Relaxed structures: Sr2PtNSb

In Sr2PtNSb, one Sb atom in 6 was replaced by In, Sn or Pb. All runs used one cell of 30 atoms, in which the atoms and the lattice relaxed.

In substituting for Sb in Sr2PtNSb (P4/mmm), 1 in 6, relaxed in r2SCAN:
{"group": "I4/mmm", "cell": {"a": 8.066, "c": 22.66}, "sites": [["In", "2a", 0, 0, 0], ["N", "4d", 0, 0.5, 0.25], ["N", "8g", 0, 0.5, 0.0836], ["Pt", "4c", 0, 0.5, 0], ["Pt", "8g", 0, 0.5, 0.1668], ["Sb", "2b", 0, 0, 0.5], ["Sb", "4e", 0, 0, 0.16], ["Sb", "4e", 0, 0, 0.3381], ["Sr", "8f", 0.25, 0.25, 0.25], ["Sr", "16m", 0.2477, 0.2477, 0.416]]}

In substituting for Sb in Sr2PtNSb (P4/mmm), 1 in 6, relaxed in PBEsol:
{"group": "I4/mmm", "cell": {"a": 7.944, "c": 22.561}, "sites": [["In", "2a", 0, 0, 0], ["N", "4d", 0, 0.5, 0.25], ["N", "8g", 0, 0.5, 0.0836], ["Pt", "4c", 0, 0.5, 0], ["Pt", "8g", 0, 0.5, 0.1668], ["Sb", "2b", 0, 0, 0.5], ["Sb", "4e", 0, 0, 0.1607], ["Sb", "4e", 0, 0, 0.3368], ["Sr", "8f", 0.25, 0.25, 0.25], ["Sr", "16m", 0.2474, 0.2474, 0.4159]]}

In substituting for Sb in Sr2PtNSb (P4/mmm), 1 in 6, relaxed in r2SCAN+SOC:
{"group": "I4/mmm", "cell": {"a": 8.064, "c": 22.648}, "sites": [["In", "2a", 0, 0, 0], ["N", "4d", 0, 0.5, 0.25], ["N", "8g", 0, 0.5, 0.0837], ["Pt", "4c", 0, 0.5, 0], ["Pt", "8g", 0, 0.5, 0.1668], ["Sb", "2b", 0, 0, 0.5], ["Sb", "4e", 0, 0, 0.1601], ["Sb", "4e", 0, 0, 0.3379], ["Sr", "8f", 0.25, 0.25, 0.25], ["Sr", "16m", 0.2477, 0.2477, 0.416]]}

In substituting for Sb in Sr2PtNSb (P4/mmm), 1 in 6, relaxed in HSE06:
{"group": "I4/mmm", "cell": {"a": 8.087, "c": 22.53}, "sites": [["In", "2a", 0, 0, 0], ["N", "4d", 0, 0.5, 0.25], ["N", "8g", 0, 0.5, 0.0837], ["Pt", "4c", 0, 0.5, 0], ["Pt", "8g", 0, 0.5, 0.1668], ["Sb", "2b", 0, 0, 0.5], ["Sb", "4e", 0, 0, 0.1595], ["Sb", "4e", 0, 0, 0.3392], ["Sr", "8f", 0.25, 0.25, 0.25], ["Sr", "16m", 0.2475, 0.2475, 0.4159]]}

Sn substituting for Sb in Sr2PtNSb (P4/mmm), 1 in 6, relaxed in r2SCAN:
{"group": "I4/mmm", "cell": {"a": 8.094, "c": 22.591}, "sites": [["N", "4d", 0, 0.5, 0.25], ["N", "8g", 0, 0.5, 0.0835], ["Pt", "4c", 0, 0.5, 0], ["Pt", "8g", 0, 0.5, 0.1667], ["Sb", "2b", 0, 0, 0.5], ["Sb", "4e", 0, 0, 0.1598], ["Sb", "4e", 0, 0, 0.3387], ["Sn", "2a", 0, 0, 0], ["Sr", "8f", 0.25, 0.25, 0.25], ["Sr", "16m", 0.249, 0.249, 0.4171]]}

Sn substituting for Sb in Sr2PtNSb (P4/mmm), 1 in 6, relaxed in PBEsol:
{"group": "I4/mmm", "cell": {"a": 7.96, "c": 22.52}, "sites": [["N", "4d", 0, 0.5, 0.25], ["N", "8g", 0, 0.5, 0.0835], ["Pt", "4c", 0, 0.5, 0], ["Pt", "8g", 0, 0.5, 0.1668], ["Sb", "2b", 0, 0, 0.5], ["Sb", "4e", 0, 0, 0.16], ["Sb", "4e", 0, 0, 0.3353], ["Sn", "2a", 0, 0, 0], ["Sr", "8f", 0.25, 0.25, 0.25], ["Sr", "16m", 0.2475, 0.2475, 0.4166]]}

Sn substituting for Sb in Sr2PtNSb (P4/mmm), 1 in 6, relaxed in r2SCAN+SOC:
{"group": "I4/mmm", "cell": {"a": 8.091, "c": 22.584}, "sites": [["N", "4d", 0, 0.5, 0.25], ["N", "8g", 0, 0.5, 0.0835], ["Pt", "4c", 0, 0.5, 0], ["Pt", "8g", 0, 0.5, 0.1667], ["Sb", "2b", 0, 0, 0.5], ["Sb", "4e", 0, 0, 0.1599], ["Sb", "4e", 0, 0, 0.3386], ["Sn", "2a", 0, 0, 0], ["Sr", "8f", 0.25, 0.25, 0.25], ["Sr", "16m", 0.249, 0.249, 0.417]]}

Sn substituting for Sb in Sr2PtNSb (P4/mmm), 1 in 6, relaxed in HSE06:
{"group": "I4/mmm", "cell": {"a": 8.12, "c": 22.449}, "sites": [["N", "4d", 0, 0.5, 0.25], ["N", "8g", 0, 0.5, 0.0835], ["Pt", "4c", 0, 0.5, 0], ["Pt", "8g", 0, 0.5, 0.1667], ["Sb", "2b", 0, 0, 0.5], ["Sb", "4e", 0, 0, 0.1595], ["Sb", "4e", 0, 0, 0.3406], ["Sn", "2a", 0, 0, 0], ["Sr", "8f", 0.25, 0.25, 0.25], ["Sr", "16m", 0.2497, 0.2497, 0.4172]]}

Pb substituting for Sb in Sr2PtNSb (P4/mmm), 1 in 6, relaxed in r2SCAN:
{"group": "I4/mmm", "cell": {"a": 8.093, "c": 22.619}, "sites": [["N", "4d", 0, 0.5, 0.25], ["N", "8g", 0, 0.5, 0.0836], ["Pb", "2a", 0, 0, 0], ["Pt", "4c", 0, 0.5, 0], ["Pt", "8g", 0, 0.5, 0.1668], ["Sb", "2b", 0, 0, 0.5], ["Sb", "4e", 0, 0, 0.1596], ["Sb", "4e", 0, 0, 0.3377], ["Sr", "8f", 0.25, 0.25, 0.25], ["Sr", "16m", 0.2477, 0.2477, 0.4165]]}

Pb substituting for Sb in Sr2PtNSb (P4/mmm), 1 in 6, relaxed in PBEsol:
{"group": "I4/mmm", "cell": {"a": 7.962, "c": 22.543}, "sites": [["N", "4d", 0, 0.5, 0.25], ["N", "8g", 0, 0.5, 0.0836], ["Pb", "2a", 0, 0, 0], ["Pt", "4c", 0, 0.5, 0], ["Pt", "8g", 0, 0.5, 0.1668], ["Sb", "2b", 0, 0, 0.5], ["Sb", "4e", 0, 0, 0.1597], ["Sb", "4e", 0, 0, 0.3343], ["Sr", "8f", 0.25, 0.25, 0.25], ["Sr", "16m", 0.2461, 0.2461, 0.4161]]}

Pb substituting for Sb in Sr2PtNSb (P4/mmm), 1 in 6, relaxed in r2SCAN+SOC:
{"group": "I4/mmm", "cell": {"a": 8.083, "c": 22.622}, "sites": [["N", "4d", 0, 0.5, 0.25], ["N", "8g", 0, 0.5, 0.0835], ["Pb", "2a", 0, 0, 0], ["Pt", "4c", 0, 0.5, 0], ["Pt", "8g", 0, 0.5, 0.1668], ["Sb", "2b", 0, 0, 0.5], ["Sb", "4e", 0, 0, 0.1607], ["Sb", "4e", 0, 0, 0.3379], ["Sr", "8f", 0.25, 0.25, 0.25], ["Sr", "16m", 0.2481, 0.2481, 0.4164]]}

Pb substituting for Sb in Sr2PtNSb (P4/mmm), 1 in 6, relaxed in HSE06:
{"group": "I4/mmm", "cell": {"a": 8.121, "c": 22.475}, "sites": [["N", "4d", 0, 0.5, 0.25], ["N", "8g", 0, 0.5, 0.0836], ["Pb", "2a", 0, 0, 0], ["Pt", "4c", 0, 0.5, 0], ["Pt", "8g", 0, 0.5, 0.1668], ["Sb", "2b", 0, 0, 0.5], ["Sb", "4e", 0, 0, 0.1595], ["Sb", "4e", 0, 0, 0.3402], ["Sr", "8f", 0.25, 0.25, 0.25], ["Sr", "16m", 0.2485, 0.2485, 0.4167]]}
